Relaxed structures: MgBi2O6

In MgBi2O6, a fraction x of the Mg atoms was replaced by Zn. Every composition used one cell of 18 atoms with 2 of these sites, and the atoms and the lattice relaxed.

MgBi2O6 (Pmn21), relaxed in PBEsol:
{"group": "Pmn2_1", "cell": {"a": 7.847, "b": 5.72, "c": 5.358}, "sites": [["Bi", "4b", 0.2486, 0.2395, 0.0091], ["Mg", "2a", 0, 0.6724, 0.0375], ["O", "2a", 0, 0.3264, 0.8849], ["O", "2a", 0, 0.7916, 0.672], ["O", "4b", 0.1694, 0.4805, 0.285], ["O", "4b", 0.1795, 0.9203, 0.1638]]}

ZnBi2O6 (Pmn21), relaxed in PBEsol:
{"group": "Pmn2_1", "cell": {"a": 7.862, "b": 5.745, "c": 5.321}, "sites": [["Bi", "4b", 0.2477, 0.241, 0.0094], ["O", "2a", 0, 0.3239, 0.8779], ["O", "2a", 0, 0.7893, 0.6773], ["O", "4b", 0.1664, 0.482, 0.284], ["O", "4b", 0.1779, 0.9219, 0.1652], ["Zn", "2a", 0, 0.6743, 0.0379]]}
